Relaxed structures from a DFT study of interstitial P in SnO2 (P42/mnm)

They can include metastable forms and reference structures, such as a clean host or a free molecule. Learned potentials proposed many of the starting structures, and made any amorphous part.

A periodic cell (O48PSn24, charge +2, net moment 1 μB), relaxed in DD-RSH-CAM:
73
Lattice="9.5187 0 0 0 9.5187 0 0 0 9.6027" pbc="T T T"
Sn 9.204 0.064 0.043
O 3.294 3.307 0
Sn 4.793 4.755 0.001
Sn 9.498 4.785 0.006
O 6.203 6.245 0.008
O 8.029 8.014 0.029
Sn 5.115 9.473 0
O 1.409 8.832 1.046
O 3.462 0.688 1.149
O 8.533 0.991 1.619
Sn 2.391 2.51 1.644
Sn 7.145 2.473 1.626
O 0.924 3.872 1.585
O 5.683 3.864 1.596
O 3.852 5.671 1.592
O 8.607 5.663 1.616
Sn 2.382 7.023 1.648
O 5.704 8.578 1.647
Sn 7.132 7.049 1.661
O 1.512 1.537 3.178
O 6.122 1.481 3.153
O 3.397 3.278 3.199
O 8.05 3.303 3.233
Sn 9.508 4.737 3.228
Sn 4.783 4.771 3.225
O 6.205 6.194 3.242
O 1.393 6.26 3.213
O 8.016 8.014 3.214
O 3.281 8.056 3.175
Sn 4.788 9.44 3.26
Sn 0.026 9.507 3.272
O 3.825 0.867 4.815
O 8.561 0.93 4.815
Sn 2.408 2.379 4.794
Sn 7.083 2.358 4.797
O 5.691 3.843 4.809
O 0.972 3.857 4.801
O 3.81 5.676 4.805
O 8.605 5.662 4.815
Sn 2.371 7.148 4.815
Sn 7.197 7.123 4.827
O 5.726 8.558 4.809
O 0.99 8.633 4.969
Sn 4.791 9.436 6.35
Sn 9.511 0.096 6.389
O 1.461 1.528 6.431
O 6.143 1.468 6.449
O 3.383 3.276 6.385
O 8.068 3.282 6.376
Sn 9.506 4.737 6.383
Sn 4.791 4.782 6.378
O 1.419 6.216 6.4
O 6.235 6.23 6.4
O 3.343 8.006 6.436
O 8.148 8.056 6.47
Sn 2.386 2.542 7.945
Sn 2.393 7 7.947
O 8.571 0.928 7.985
Sn 7.143 2.468 7.97
O 0.913 3.876 8.016
O 5.684 3.866 7.995
O 3.854 5.645 8.013
O 8.615 5.67 8.004
Sn 7.166 7.074 7.989
O 5.746 8.605 7.955
O 1.341 8.852 8.308
O 3.45 0.705 8.37
P 2.41 0.006 9.519
O 3.369 8.15 9.523
O 1.457 1.386 9.56
O 6.251 1.539 9.589
O 8.077 3.317 9.591
O 1.479 6.235 9.6

A periodic cell (O48PSn24, charge +1), relaxed in DD-RSH-CAM:
73
Lattice="9.5187 0 0 0 9.5187 0 0 0 9.6027" pbc="T T T"
Sn 4.772 0.029 0.008
O 6.249 1.466 0.036
O 3.282 3.241 0.018
O 3.276 8.074 0.006
P 0.644 1.217 0.572
O 3.899 0.922 1.637
O 8.906 1.22 1.573
Sn 7.127 2.462 1.593
O 5.651 3.837 1.625
O 0.965 3.937 1.566
O 3.85 5.613 1.565
O 8.594 5.703 1.586
Sn 7.058 7.069 1.613
O 5.671 8.571 1.589
Sn 2.464 2.392 1.729
Sn 2.52 7.093 1.675
O 0.959 8.391 1.867
O 8.028 8.115 3.147
Sn 4.831 0.013 3.222
O 6.318 1.448 3.164
O 8.069 3.349 3.182
Sn 0.036 4.789 3.184
Sn 4.765 4.766 3.226
O 1.564 6.165 3.227
O 6.206 6.22 3.222
O 3.399 8.044 3.233
O 1.485 1.424 3.34
O 3.323 3.312 3.259
Sn 0.055 9.473 3.306
O 3.866 0.939 4.797
O 8.596 0.92 4.783
Sn 2.367 2.38 4.842
Sn 7.188 2.407 4.794
O 5.725 3.832 4.771
O 0.919 3.86 4.794
O 3.885 5.67 4.81
O 8.614 5.725 4.758
Sn 2.431 7.15 4.8
Sn 7.16 7.179 4.787
O 5.728 8.639 4.814
O 0.941 8.59 4.869
O 1.538 6.222 6.339
Sn 9.477 0.044 6.417
Sn 4.762 0.062 6.405
O 1.45 1.522 6.434
O 6.185 1.52 6.364
O 3.351 3.319 6.36
O 8.112 3.31 6.409
Sn 4.826 4.718 6.374
Sn 0.008 4.841 6.364
O 6.2 6.206 6.359
O 3.42 8.038 6.369
O 8.054 8.011 6.397
O 1.052 8.47 7.754
O 8.41 0.733 7.902
Sn 2.391 2.545 7.934
O 1.119 4.208 7.946
Sn 2.529 7.078 7.911
O 3.77 0.951 8.045
Sn 7.196 2.303 7.982
O 5.693 3.785 7.984
O 3.865 5.603 8.01
O 8.569 5.72 7.983
Sn 7.044 7.105 7.952
O 5.645 8.616 8.006
O 0.669 2.157 8.992
Sn 0.283 8.463 9.547
O 7.993 3.375 9.587
Sn 4.797 4.674 9.582
Sn 9.495 4.767 9.563
O 6.159 6.182 9.584
O 1.282 6.532 9.594
O 7.954 7.929 9.6

A periodic cell (O48PSn24, charge +4, net moment 1 μB), relaxed in HSE06:
73
Lattice="9.5187 0 0 0 9.5187 0 0 0 9.6027" pbc="T T T"
O 1.481 1.525 0.021
O 6.26 1.466 0.033
O 7.981 3.318 0.017
O 3.315 3.353 0.034
O 6.271 6.187 0.046
O 8.107 8.076 0.086
O 3.383 8.018 0.318
O 3.917 0.962 1.627
O 8.572 1.016 1.626
Sn 2.391 2.422 1.626
Sn 7.117 2.425 1.626
O 0.892 3.84 1.625
O 5.639 3.87 1.626
O 8.831 5.797 1.628
O 4.008 5.974 1.628
Sn 1.023 6.933 1.625
Sn 7.204 7.068 1.626
P 4.015 7.498 1.625
O 5.404 8.283 1.62
O 0.933 8.833 1.625
O 3.386 8.02 2.933
O 1.482 1.525 3.231
O 6.261 1.467 3.22
O 7.982 3.319 3.235
O 3.315 3.355 3.219
O 6.267 6.191 3.207
O 8.104 8.079 3.165
Sn 4.746 0.218 3.328
Sn 9.471 0.165 3.259
Sn 9.511 4.57 3.326
Sn 4.839 4.701 3.303
O 1.465 6.079 3.311
O 0.979 8.601 4.739
O 3.875 5.749 4.785
O 8.594 5.678 4.797
Sn 7.17 7.162 4.823
O 5.645 8.592 4.755
O 3.784 0.921 4.886
O 8.598 0.939 4.877
Sn 2.385 2.418 4.861
Sn 7.135 2.37 4.875
O 0.902 3.793 4.902
O 5.686 3.817 4.878
Sn 2.344 7.089 4.861
O 1.491 1.435 6.427
O 6.199 1.408 6.427
O 8.033 3.318 6.427
O 3.305 3.369 6.428
Sn 4.766 4.818 6.429
Sn 9.453 4.785 6.428
O 1.428 6.197 6.428
O 6.218 6.276 6.427
O 3.293 8.032 6.427
O 8.102 8.071 6.427
Sn 0.078 9.49 6.427
Sn 4.773 9.454 6.428
O 3.783 0.919 7.972
O 8.597 0.938 7.979
Sn 2.385 2.418 7.994
Sn 7.135 2.369 7.979
O 0.9 3.791 7.951
O 5.687 3.815 7.975
Sn 2.345 7.09 7.994
Sn 7.17 7.161 8.032
O 8.594 5.677 8.059
O 3.876 5.75 8.074
O 0.978 8.601 8.112
O 5.646 8.592 8.099
Sn 4.747 0.216 9.528
Sn 9.51 4.569 9.528
O 1.463 6.078 9.542
Sn 9.472 0.164 9.596
Sn 4.841 4.699 9.551

A periodic cell (O48PSn24, charge +4, atomic moments summing to 0.8 μB), relaxed in r2SCAN:
73
Lattice="9.5187 0 0 0 9.5187 0 0 0 9.6027" pbc="T T T"
O 6.177 1.426 0.032
O 1.384 1.506 0.268
O 3.802 0.672 1.577
O 8.883 1.242 1.579
P 0.753 2.031 1.575
Sn 7.068 2.441 1.575
Sn 3.695 2.589 1.577
O 0.766 3.556 1.573
O 5.442 3.716 1.573
O 3.859 5.671 1.575
O 8.64 5.654 1.575
Sn 2.373 7.095 1.574
Sn 7.167 7.096 1.575
O 5.708 8.501 1.575
O 0.856 8.555 1.574
O 1.386 1.508 2.884
O 6.176 1.429 3.12
O 8.009 3.331 3.151
O 1.441 6.163 3.166
O 6.301 6.2 3.183
O 3.277 7.995 3.181
O 8.02 8.059 3.169
Sn 4.804 9.356 3.206
O 3.275 3.464 3.271
Sn 9.434 4.818 3.254
Sn 4.774 4.942 3.271
Sn 0.026 9.301 3.277
O 3.775 0.92 4.685
O 8.64 0.938 4.699
O 0.874 3.762 4.728
O 5.69 3.832 4.74
Sn 2.409 2.431 4.806
Sn 7.11 2.354 4.772
O 8.585 5.71 4.831
Sn 2.377 7.093 4.81
Sn 7.141 7.154 4.826
O 0.991 8.601 4.84
O 5.683 8.585 4.829
O 3.863 5.727 4.853
Sn 4.675 0.03 6.378
Sn 9.504 0.065 6.375
O 6.172 1.442 6.377
O 1.462 1.483 6.376
O 8.065 3.238 6.377
O 3.333 3.323 6.375
Sn 4.826 4.727 6.375
Sn 9.505 4.7 6.376
O 1.449 6.142 6.375
O 6.24 6.198 6.377
O 3.271 8.083 6.375
O 8.082 8.119 6.377
Sn 2.411 2.431 7.944
O 3.861 5.724 7.899
O 8.586 5.709 7.923
Sn 2.378 7.093 7.941
Sn 7.141 7.153 7.929
O 0.991 8.6 7.909
O 5.682 8.584 7.924
Sn 7.11 2.352 7.982
O 0.876 3.764 8.02
O 5.689 3.831 8.01
O 3.775 0.919 8.072
O 8.641 0.939 8.053
O 3.273 3.462 9.483
Sn 9.436 4.816 9.499
Sn 4.773 4.94 9.481
Sn 0.026 9.299 9.472
Sn 4.803 9.355 9.549
O 8.012 3.327 9.601
O 1.441 6.163 9.584
O 6.3 6.199 9.57
O 3.277 7.995 9.57
O 8.02 8.058 9.584

A periodic cell (O48PSn24, charge +4, net moment 1 μB), relaxed in DD-RSH-CAM:
73
Lattice="9.5187 0 0 0 9.5187 0 0 0 9.6027" pbc="T T T"
O 1.481 1.523 0.025
O 6.254 1.481 0.031
O 3.317 3.349 0.035
O 7.989 3.309 0.017
O 6.277 6.186 0.043
O 8.096 8.073 0.081
O 3.405 8.017 0.331
O 3.929 0.957 1.627
O 8.569 1.013 1.627
Sn 2.392 2.423 1.626
Sn 7.12 2.425 1.626
O 0.894 3.85 1.625
O 5.643 3.877 1.626
O 8.837 5.805 1.628
O 4.04 5.992 1.628
Sn 1.027 6.919 1.625
Sn 7.207 7.066 1.626
P 4.037 7.505 1.625
O 5.414 8.277 1.62
O 0.886 8.81 1.625
O 3.409 8.019 2.919
O 1.482 1.524 3.227
O 6.254 1.482 3.221
O 7.99 3.31 3.235
O 3.317 3.351 3.218
O 6.274 6.189 3.209
O 8.094 8.075 3.17
Sn 4.753 0.219 3.33
Sn 9.469 0.16 3.259
Sn 9.507 4.573 3.328
Sn 4.841 4.703 3.303
O 1.441 6.097 3.323
O 0.975 8.603 4.746
O 3.866 5.739 4.786
O 8.59 5.665 4.805
Sn 7.168 7.158 4.824
O 5.647 8.605 4.761
O 3.79 0.927 4.882
O 8.599 0.939 4.873
Sn 2.382 2.414 4.86
Sn 7.134 2.372 4.877
O 0.902 3.794 4.896
O 5.688 3.824 4.877
Sn 2.339 7.086 4.868
O 1.488 1.438 6.427
O 6.199 1.417 6.427
O 8.036 3.309 6.427
O 3.302 3.36 6.428
Sn 4.763 4.814 6.428
Sn 9.456 4.775 6.428
O 1.429 6.192 6.428
O 6.215 6.275 6.427
O 3.29 8.029 6.427
O 8.097 8.067 6.427
Sn 0.069 9.494 6.427
Sn 4.77 9.461 6.428
O 3.79 0.925 7.976
O 8.598 0.938 7.983
Sn 2.383 2.413 7.995
Sn 7.134 2.371 7.978
O 0.901 3.792 7.957
O 5.688 3.823 7.977
Sn 2.34 7.087 7.988
Sn 7.168 7.157 8.031
O 3.868 5.739 8.073
O 8.59 5.664 8.052
O 0.974 8.603 8.105
O 5.648 8.604 8.093
Sn 4.754 0.217 9.526
Sn 9.507 4.572 9.526
O 1.439 6.096 9.531
Sn 9.469 0.159 9.595
Sn 4.842 4.702 9.552
